Relaxed structures: Li2MnF5

In Li2MnF5, one Mn atom in 4 was replaced by Ti or Pt. All runs used one cell of 32 atoms, in which the atoms and the lattice relaxed.

Ti substituting for Mn in Li2MnF5 (C2/c), 1 in 4, spin-polarized, relaxed in PBEsol (Quantum ESPRESSO):
32
Lattice="-5.0303 -2.5558 0.0009 -2.1951 2.53 -6.8109 2.7772 -5.0212 -6.7895" pbc="T T T"
F -2.992 -4.29 -12.579
F -0.173 -3.423 -11.745
F -2.199 -1.767 -11.234
F -4.835 -3.554 -10.583
Ti -0.821 -2.507 -10.207
F -1.837 -4.016 -9.831
F 0.557 -3.248 -9.181
F -1.47 -1.591 -8.671
Li -0.177 -5.046 -8.523
Li -5.126 -2.309 -8.5
Li -2.911 0.134 -8.362
Li -2.936 -5.015 -8.255
F -3.681 -3.281 -7.834
F -1.266 -4.169 -7.135
F -1.239 0.887 -7.073
Mn -2.264 -2.561 -6.778
F -3.211 -5.931 -6.468
F -3.182 -0.883 -6.55
F -0.811 -1.792 -5.818
Li -1.54 -5.087 -5.346
Li -1.508 -0.127 -5.267
F -2.918 -3.616 -5.097
Li 0.731 -2.501 -5.086
Li -4.324 -0.24 -5.121
F -5.06 -1.871 -4.432
F -2.733 -0.913 -3.807
Mn -3.627 -2.54 -3.407
F 0.509 -1.611 -3.007
F -2.196 -3.209 -2.381
F -4.335 -1.464 -1.716
F -1.412 -0.731 -0.998
Mn -4.99 -2.519 -0.036

Pt substituting for Mn in Li2MnF5 (C2/c), 1 in 4, spin-polarized, relaxed in PBEsol (Quantum ESPRESSO):
{"group": "P-1", "cell": {"a": 5.569, "b": 7.65, "c": 9.01, "alpha": 114.63, "beta": 92.45, "gamma": 96.25}, "sites": [["F", "2i", 0.0165, 0.0218, 0.2693], ["F", "2i", 0.0189, 0.6595, 0.808], ["F", "2i", 0.1226, 0.7661, 0.4133], ["F", "2i", 0.176, 0.3572, 0.8948], ["F", "2i", 0.2426, 0.0835, 0.0325], ["F", "2i", 0.2486, 0.419, 0.4703], ["F", "2i", 0.3056, 0.134, 0.5886], ["F", "2i", 0.3776, 0.7529, 0.0984], ["F", "2i", 0.4819, 0.4809, 0.2443], ["F", "2i", 0.4844, 0.8387, 0.6901], ["Li", "2i", 0.0707, 0.8118, 0.0486], ["Li", "2i", 0.1596, 0.4309, 0.6915], ["Li", "2i", 0.3336, 0.0604, 0.8043], ["Li", "2i", 0.4276, 0.6973, 0.4527], ["Mn", "1b", 0, 0, 0.5], ["Mn", "2i", 0.2474, 0.2513, 0.2525], ["Pt", "1e", 0.5, 0.5, 0]]}
